Relaxed structures: Fe2PO5

Hydrostatic pressure was applied to Fe2PO5. The atoms and the lattice relaxed at each pressure.

Fe2PO5 (I41/amd), at 2.5 GPa, spin-polarized, relaxed in r2SCAN (VASP):
{"group": "I4_1/amd", "origin": 2, "cell": {"a": 5.322, "c": 12.404}, "sites": [["Fe", "8d", 0, 0, 0.5], ["O", "4b", 0, 0.25, 0.375], ["O", "16h", 0, 0.0112, 0.807], ["P", "4a", 0, 0.25, 0.875]]}

Fe2PO5 (I41/amd), at 2.5 GPa, spin-polarized, relaxed in PBEsol (VASP):
{"group": "I4_1/amd", "origin": 2, "cell": {"a": 5.316, "c": 12.343}, "sites": [["Fe", "8d", 0, 0, 0.5], ["O", "4b", 0, 0.25, 0.375], ["O", "16h", 0, 0.0088, 0.8066], ["P", "4a", 0, 0.25, 0.875]]}

Fe2PO5 (I41/amd), at 5 GPa, spin-polarized, relaxed in r2SCAN (VASP):
{"group": "I4_1/amd", "origin": 2, "cell": {"a": 5.305, "c": 12.321}, "sites": [["Fe", "8d", 0, 0, 0.5], ["O", "4b", 0, 0.25, 0.375], ["O", "16h", 0, 0.011, 0.8067], ["P", "4a", 0, 0.25, 0.875]]}

Fe2PO5 (I41/amd), at 5 GPa, spin-polarized, relaxed in PBEsol (VASP):
{"group": "I4_1/amd", "origin": 2, "cell": {"a": 5.302, "c": 12.243}, "sites": [["Fe", "8d", 0, 0, 0.5], ["O", "4b", 0, 0.25, 0.375], ["O", "16h", 0, 0.0087, 0.8062], ["P", "4a", 0, 0.25, 0.875]]}

Fe2PO5 (I41/amd), at 10 GPa, spin-polarized, relaxed in r2SCAN (VASP):
{"group": "I4_1/amd", "origin": 2, "cell": {"a": 5.275, "c": 12.164}, "sites": [["Fe", "8d", 0, 0, 0.5], ["O", "4b", 0, 0.25, 0.375], ["O", "16h", 0, 0.0107, 0.8061], ["P", "4a", 0, 0.25, 0.875]]}

Fe2PO5 (I41/amd), at 10 GPa, spin-polarized, relaxed in PBEsol (VASP):
{"group": "I4_1/amd", "origin": 2, "cell": {"a": 5.275, "c": 12.047}, "sites": [["Fe", "8d", 0, 0, 0.5], ["O", "4b", 0, 0.25, 0.375], ["O", "16h", 0, 0.0086, 0.8053], ["P", "4a", 0, 0.25, 0.875]]}
